Relaxed structures: SnSi2Ge3

Films of SnSi2Ge3 with (010) faces were cut to different thicknesses. Hydrogen caps every broken bond. Indices refer to the conventional cell of the ordered crystal (Imm2). On the cubic axes of the simpler crystal in which Si and Sn aren't told apart, (010) is of the type {110}. The in-plane lattice was held at the bulk's, and all atoms relaxed.

SnSi2Ge3 (Imm2), relaxed in LDA (Quantum ESPRESSO):
{"group": "Imm2", "cell": {"a": 4.009, "b": 12.012, "c": 5.674}, "sites": [["Ge", "2a", 0, 0, 0.2167], ["Ge", "4d", 0, 0.322, 0.2663], ["Si", "4d", 0, 0.169, 0], ["Sn", "2b", 0, 0.5, 0.0006]]}

The (010) surface of SnSi2Ge3 (Imm2), 6.0 Å film, hydrogen-capped, relaxed in LDA (Quantum ESPRESSO):
10
Lattice="4.0089 0 0 0 5.6742 0 0 0 19.691" pbc="T T F"
H 0 5.077 6.496
H 2.004 1.876 6.731
Si 2.004 2.885 7.846
Ge 0 4.181 7.755
Sn 0 0.043 9.845
Ge 2.004 1.638 9.845
Si 2.004 2.885 11.845
Ge 0 4.181 11.936
H 2.004 1.876 12.96
H 0 5.077 13.195

The (010) surface of SnSi2Ge3 (Imm2), 12.0 Å film, hydrogen-capped, relaxed in LDA (Quantum ESPRESSO):
16
Lattice="4.0089 0 0 0 5.6742 0 0 0 25.7066" pbc="T T F"
H 0 5.059 6.493
H 2.004 1.856 6.744
Ge 0 4.166 7.755
Si 2.004 2.871 7.856
Sn 0 0.026 9.852
Ge 2.004 1.629 9.866
Si 2.004 2.863 11.885
Ge 0 4.191 11.983
Ge 2.004 1.354 13.723
Si 0 0.026 13.822
Ge 0 4.467 15.841
Sn 2.004 2.864 15.855
Si 0 0.034 17.851
Ge 2.004 1.329 17.952
H 0 4.694 18.963
H 2.004 2.222 19.213

The (010) surface of SnSi2Ge3 (Imm2), 18.0 Å film, hydrogen-capped, relaxed in LDA (Quantum ESPRESSO):
22
Lattice="4.0089 0 0 0 5.6742 0 0 0 31.7222" pbc="T T F"
H 0 5.054 6.5
H 2.004 1.851 6.746
Ge 0 4.159 7.76
Si 2.004 2.864 7.859
Sn 0 0.019 9.858
Ge 2.004 1.622 9.869
Si 2.004 2.856 11.888
Ge 0 4.183 11.99
Ge 2.004 1.345 13.725
Si 0 0.018 13.831
Sn 2.004 2.852 15.861
Ge 0 4.463 15.861
Si 0 0.018 17.891
Ge 2.004 1.345 17.997
Ge 0 4.183 19.732
Si 2.004 2.856 19.834
Sn 0 0.019 21.864
Ge 2.004 1.622 21.853
Si 2.004 2.864 23.863
Ge 0 4.159 23.962
H 2.004 1.851 24.976
H 0 5.054 25.222
